Relaxed structures: K3Ta2PbO9

In K3Ta2PbO9, one K atom in 6 (site 1 of 2) was replaced by Rb, Y or Ba. All runs used one cell of 30 atoms, in which the atoms and the lattice relaxed.

K3Ta2PbO9 (P-3m1), relaxed in r2SCAN+SOC:
{"group": "P-3m1", "cell": {"a": 5.764, "c": 7.081}, "sites": [["K", "1a", 0, 0, 0], ["K", "2d", "1/3", "2/3", 0.3355], ["O", "3e", 0, 0.5, 0], ["O", "6i", 0.1733, 0.3466, 0.6793], ["Pb", "1b", 0, 0, 0.5], ["Ta", "2d", "1/3", "2/3", 0.8362]]}

K3Ta2PbO9 (P-3m1), relaxed in HSE06:
{"group": "P-3m1", "cell": {"a": 5.758, "c": 7.068}, "sites": [["K", "1a", 0, 0, 0], ["K", "2d", "1/3", "2/3", 0.6653], ["O", "3e", 0, 0.5, 0], ["O", "6i", 0.1731, 0.3461, 0.3214], ["Pb", "1b", 0, 0, 0.5], ["Ta", "2d", "1/3", "2/3", 0.1653]]}

K3Ta2PbO9 (P-3m1), relaxed in HSE12:
{"group": "P-3m1", "cell": {"a": 5.743, "c": 7.048}, "sites": [["K", "1a", 0, 0, 0], ["K", "2d", "1/3", "2/3", 0.3345], ["O", "3e", 0, 0.5, 0], ["O", "6i", 0.1729, 0.3458, 0.6783], ["Pb", "1b", 0, 0, 0.5], ["Ta", "2d", "1/3", "2/3", 0.8341]]}

Rb substituting for K (site 1 of 2) in K3Ta2PbO9 (P-3m1), 1 in 6, relaxed in r2SCAN:
{"group": "P-3m1", "cell": {"a": 5.782, "c": 14.167}, "sites": [["K", "1b", 0, 0, 0.5], ["K", "2d", "1/3", "2/3", 0.168], ["K", "2d", "1/3", "2/3", 0.6674], ["O", "3e", 0, 0.5, 0], ["O", "3f", 0, 0.5, 0.5], ["O", "6i", 0.1734, 0.3469, 0.34], ["O", "6i", 0.1745, 0.3491, 0.838], ["Pb", "2c", 0, 0, 0.2506], ["Rb", "1a", 0, 0, 0], ["Ta", "2d", "1/3", "2/3", 0.4182], ["Ta", "2d", "1/3", "2/3", 0.9173]]}

Rb substituting for K (site 1 of 2) in K3Ta2PbO9 (P-3m1), 1 in 6, relaxed in PBEsol:
{"group": "P-3m1", "cell": {"a": 5.776, "c": 14.16}, "sites": [["K", "1b", 0, 0, 0.5], ["K", "2d", "1/3", "2/3", 0.1679], ["K", "2d", "1/3", "2/3", 0.6675], ["O", "3e", 0, 0.5, 0], ["O", "3f", 0, 0.5, 0.5], ["O", "6i", 0.1735, 0.3469, 0.3402], ["O", "6i", 0.1746, 0.3491, 0.8384], ["Pb", "2c", 0, 0, 0.2505], ["Rb", "1a", 0, 0, 0], ["Ta", "2d", "1/3", "2/3", 0.4186], ["Ta", "2d", "1/3", "2/3", 0.9179]]}

Rb substituting for K (site 1 of 2) in K3Ta2PbO9 (P-3m1), 1 in 6, relaxed in r2SCAN+SOC:
{"group": "P-3m1", "cell": {"a": 5.779, "c": 14.162}, "sites": [["K", "1b", 0, 0, 0.5], ["K", "2d", "1/3", "2/3", 0.1681], ["K", "2d", "1/3", "2/3", 0.6675], ["O", "3e", 0, 0.5, 0], ["O", "3f", 0, 0.5, 0.5], ["O", "6i", 0.1734, 0.3468, 0.34], ["O", "6i", 0.1745, 0.3491, 0.838], ["Pb", "2c", 0, 0, 0.2506], ["Rb", "1a", 0, 0, 0], ["Ta", "2d", "1/3", "2/3", 0.4182], ["Ta", "2d", "1/3", "2/3", 0.9174]]}

Rb substituting for K (site 1 of 2) in K3Ta2PbO9 (P-3m1), 1 in 6, relaxed in HSE06:
{"group": "P-3m1", "cell": {"a": 5.772, "c": 14.139}, "sites": [["K", "1b", 0, 0, 0.5], ["K", "2d", "1/3", "2/3", 0.1677], ["K", "2d", "1/3", "2/3", 0.6671], ["O", "3e", 0, 0.5, 0], ["O", "3f", 0, 0.5, 0.5], ["O", "6i", 0.1732, 0.3463, 0.3397], ["O", "6i", 0.1742, 0.3485, 0.8378], ["Pb", "2c", 0, 0, 0.2505], ["Rb", "1a", 0, 0, 0], ["Ta", "2d", "1/3", "2/3", 0.4174], ["Ta", "2d", "1/3", "2/3", 0.9166]]}

Rb substituting for K (site 1 of 2) in K3Ta2PbO9 (P-3m1), 1 in 6, relaxed in HSE12:
{"group": "P-3m1", "cell": {"a": 5.758, "c": 14.1}, "sites": [["K", "1b", 0, 0, 0.5], ["K", "2d", "1/3", "2/3", 0.1677], ["K", "2d", "1/3", "2/3", 0.667], ["O", "3e", 0, 0.5, 0], ["O", "3f", 0, 0.5, 0.5], ["O", "6i", 0.173, 0.3459, 0.3396], ["O", "6i", 0.174, 0.3481, 0.8376], ["Pb", "2c", 0, 0, 0.2505], ["Rb", "1a", 0, 0, 0], ["Ta", "2d", "1/3", "2/3", 0.4172], ["Ta", "2d", "1/3", "2/3", 0.9164]]}

Y substituting for K (site 1 of 2) in K3Ta2PbO9 (P-3m1), 1 in 6, relaxed in r2SCAN:
30
Lattice="5.7136 0.0072 -0.0193 -2.8505 4.9372 0 -0.048 -0.0277 14.1505" pbc="T T T"
Y 5.592 0.198 -0.008
O 4.433 2.205 -0.008
O 0.338 4.779 0.235
Ta 2.818 1.629 1.165
O 2.695 3.505 1.741
O 1.237 0.869 2.023
O 4.047 1.054 2.481
K -0.054 3.299 2.466
Pb 2.807 4.925 3.567
O -1.38 3.988 4.68
O 1.36 3.99 4.744
K 2.818 1.61 4.828
O 0.023 1.639 4.86
Ta -0.026 3.256 5.933
O 2.8 0.011 7.02
O 1.388 2.488 7.133
O 4.241 2.483 7.067
K 2.838 4.912 7.067
Ta 2.842 1.62 8.221
O 4.217 0.769 9.294
K -0.006 3.271 9.325
O 1.513 0.787 9.41
O 2.885 3.159 9.474
Pb -0.02 0.001 10.587
K 2.819 1.666 11.687
O -0.138 1.929 11.673
O 1.427 4.27 12.131
O -1.585 4.326 12.413
Ta -0.022 3.281 12.989
O 1.341 2.067 13.919

Y substituting for K (site 1 of 2) in K3Ta2PbO9 (P-3m1), 1 in 6, relaxed in PBEsol:
30
Lattice="5.7027 0.0068 -0.0201 -2.8455 4.9285 0 -0.0498 -0.0288 14.1414" pbc="T T T"
Y 5.58 0.199 -0.009
O 4.427 2.197 -0.009
O 0.345 4.77 0.248
Ta 2.811 1.624 1.156
O 2.677 3.512 1.712
O 1.206 0.876 1.993
O 4.009 1.07 2.504
K -0.054 3.29 2.466
Pb 2.801 4.912 3.554
O -1.37 3.966 4.666
O 1.363 3.966 4.738
K 2.814 1.604 4.844
O 0.03 1.619 4.871
Ta -0.027 3.247 5.927
O 2.793 0.008 7.01
O 1.386 2.482 7.134
O 4.231 2.478 7.062
K 2.833 4.899 7.062
Ta 2.837 1.615 8.217
O 4.218 0.752 9.273
K -0.006 3.262 9.3
O 1.52 0.771 9.406
O 2.886 3.138 9.478
Pb -0.019 -0.001 10.59
O -0.141 1.96 11.64
K 2.813 1.66 11.678
O 1.429 4.29 12.151
O -1.589 4.334 12.432
Ta -0.022 3.274 12.988
O 1.332 2.055 13.896

Y substituting for K (site 1 of 2) in K3Ta2PbO9 (P-3m1), 1 in 6, relaxed in r2SCAN+SOC:
30
Lattice="5.7104 0.0069 -0.0188 -2.8492 4.935 0 -0.0467 -0.027 14.1457" pbc="T T T"
Y 5.591 0.195 -0.008
O 4.432 2.202 -0.008
O 0.338 4.774 0.235
Ta 2.817 1.627 1.164
O 2.694 3.501 1.74
O 1.236 0.866 2.022
O 4.045 1.051 2.48
K -0.054 3.297 2.466
Pb 2.806 4.924 3.569
O -1.38 3.989 4.68
O 1.36 3.991 4.744
K 2.817 1.611 4.824
O 0.023 1.64 4.858
Ta -0.026 3.256 5.932
O 2.798 0.013 7.018
O 1.387 2.488 7.131
O 4.238 2.483 7.065
K 2.837 4.911 7.065
Ta 2.84 1.62 8.217
O 4.215 0.771 9.291
K -0.006 3.271 9.325
O 1.511 0.788 9.406
O 2.882 3.16 9.469
Pb -0.021 0.002 10.581
K 2.818 1.665 11.683
O -0.135 1.927 11.669
O 1.429 4.268 12.127
O -1.582 4.322 12.409
Ta -0.02 3.279 12.985
O 1.344 2.064 13.914

Y substituting for K (site 1 of 2) in K3Ta2PbO9 (P-3m1), 1 in 6, relaxed in HSE06:
30
Lattice="5.7054 0.0062 -0.0156 -2.8473 4.9317 0 -0.0387 -0.0224 14.1105" pbc="T T T"
Y 5.581 0.202 -0.004
O 4.428 2.199 -0.004
O 0.343 4.772 0.225
Ta 2.816 1.626 1.166
O 2.701 3.491 1.751
O 1.25 0.853 2.032
O 4.061 1.035 2.459
K -0.051 3.296 2.459
Pb 2.806 4.927 3.564
O -1.382 3.998 4.668
O 1.36 3.999 4.728
K 2.819 1.616 4.813
O 0.022 1.651 4.834
Ta -0.024 3.259 5.914
O 2.799 0.018 7.006
O 1.387 2.491 7.111
O 4.237 2.484 7.051
K 2.835 4.913 7.051
Ta 2.839 1.624 8.203
O 4.208 0.781 9.283
K -0.006 3.272 9.304
O 1.506 0.796 9.389
O 2.878 3.17 9.449
Pb -0.02 0.007 10.553
K 2.82 1.666 11.659
O -0.125 1.906 11.658
O 1.438 4.25 12.085
O -1.572 4.311 12.366
Ta -0.014 3.28 12.951
O 1.345 2.063 13.893

Y substituting for K (site 1 of 2) in K3Ta2PbO9 (P-3m1), 1 in 6, relaxed in HSE12:
30
Lattice="5.6922 0.0063 -0.0158 -2.8406 4.9201 0 -0.0393 -0.0227 14.0703" pbc="T T T"
Y 5.567 0.203 -0.005
O 4.415 2.199 -0.005
O 0.342 4.761 0.221
Ta 2.809 1.624 1.165
O 2.696 3.482 1.755
O 1.252 0.847 2.033
O 4.061 1.028 2.446
K -0.05 3.289 2.452
Pb 2.799 4.916 3.555
O -1.38 3.991 4.652
O 1.357 3.989 4.711
O 0.02 1.648 4.817
K 2.812 1.613 4.796
Ta -0.025 3.253 5.896
O 2.792 0.019 6.986
O 4.226 2.481 7.031
K 2.827 4.903 7.031
O 1.382 2.486 7.091
Ta 2.831 1.622 8.181
O 4.199 0.781 9.259
K -0.007 3.265 9.28
O 1.502 0.793 9.365
O 2.87 3.164 9.425
Pb -0.021 0.008 10.522
K 2.813 1.662 11.625
O -0.126 1.891 11.63
O 1.435 4.233 12.044
O -1.568 4.3 12.322
Ta -0.016 3.273 12.911
O 1.341 2.058 13.856

Ba substituting for K (site 1 of 2) in K3Ta2PbO9 (P-3m1), 1 in 6, relaxed in r2SCAN:
{"group": "P-3m1", "cell": {"a": 5.774, "c": 14.222}, "sites": [["Ba", "1a", 0, 0, 0], ["K", "1b", 0, 0, 0.5], ["K", "2d", "1/3", "2/3", 0.1699], ["K", "2d", "1/3", "2/3", 0.6662], ["O", "3e", 0, 0.5, 0], ["O", "3f", 0, 0.5, 0.5], ["O", "6i", 0.1711, 0.3421, 0.8408], ["O", "6i", 0.1738, 0.3476, 0.34], ["Pb", "2c", 0, 0, 0.2533], ["Ta", "2d", "1/3", "2/3", 0.4189], ["Ta", "2d", "1/3", "2/3", 0.9154]]}

Ba substituting for K (site 1 of 2) in K3Ta2PbO9 (P-3m1), 1 in 6, relaxed in PBEsol:
{"group": "P-3m1", "cell": {"a": 5.765, "c": 14.218}, "sites": [["Ba", "1a", 0, 0, 0], ["K", "1b", 0, 0, 0.5], ["K", "2d", "1/3", "2/3", 0.1699], ["K", "2d", "1/3", "2/3", 0.6659], ["O", "3e", 0, 0.5, 0], ["O", "3f", 0, 0.5, 0.5], ["O", "6i", 0.1707, 0.3414, 0.8416], ["O", "6i", 0.1739, 0.3477, 0.3402], ["Pb", "2c", 0, 0, 0.253], ["Ta", "2d", "1/3", "2/3", 0.4192], ["Ta", "2d", "1/3", "2/3", 0.916]]}

Ba substituting for K (site 1 of 2) in K3Ta2PbO9 (P-3m1), 1 in 6, relaxed in r2SCAN+SOC:
{"group": "P-3m1", "cell": {"a": 5.772, "c": 14.215}, "sites": [["Ba", "1a", 0, 0, 0], ["K", "1b", 0, 0, 0.5], ["K", "2d", "1/3", "2/3", 0.1701], ["K", "2d", "1/3", "2/3", 0.6663], ["O", "3e", 0, 0.5, 0], ["O", "3f", 0, 0.5, 0.5], ["O", "6i", 0.171, 0.3421, 0.8409], ["O", "6i", 0.1738, 0.3476, 0.34], ["Pb", "2c", 0, 0, 0.2534], ["Ta", "2d", "1/3", "2/3", 0.419], ["Ta", "2d", "1/3", "2/3", 0.9153]]}

Ba substituting for K (site 1 of 2) in K3Ta2PbO9 (P-3m1), 1 in 6, relaxed in HSE06:
{"group": "P-3m1", "cell": {"a": 5.763, "c": 14.191}, "sites": [["Ba", "1a", 0, 0, 0], ["K", "1b", 0, 0, 0.5], ["K", "2d", "1/3", "2/3", 0.1694], ["K", "2d", "1/3", "2/3", 0.6661], ["O", "3e", 0, 0.5, 0], ["O", "3f", 0, 0.5, 0.5], ["O", "6i", 0.1708, 0.3416, 0.8407], ["O", "6i", 0.1735, 0.3469, 0.3397], ["Pb", "2c", 0, 0, 0.2529], ["Ta", "2d", "1/3", "2/3", 0.418], ["Ta", "2d", "1/3", "2/3", 0.9152]]}

Ba substituting for K (site 1 of 2) in K3Ta2PbO9 (P-3m1), 1 in 6, relaxed in HSE12:
{"group": "P-3m1", "cell": {"a": 5.749, "c": 14.149}, "sites": [["Ba", "1a", 0, 0, 0], ["K", "1b", 0, 0, 0.5], ["K", "2d", "1/3", "2/3", 0.1692], ["K", "2d", "1/3", "2/3", 0.6659], ["O", "3e", 0, 0.5, 0], ["O", "3f", 0, 0.5, 0.5], ["O", "6i", 0.1707, 0.3414, 0.8405], ["O", "6i", 0.1732, 0.3464, 0.3397], ["Pb", "2c", 0, 0, 0.2528], ["Ta", "2d", "1/3", "2/3", 0.4175], ["Ta", "2d", "1/3", "2/3", 0.915]]}
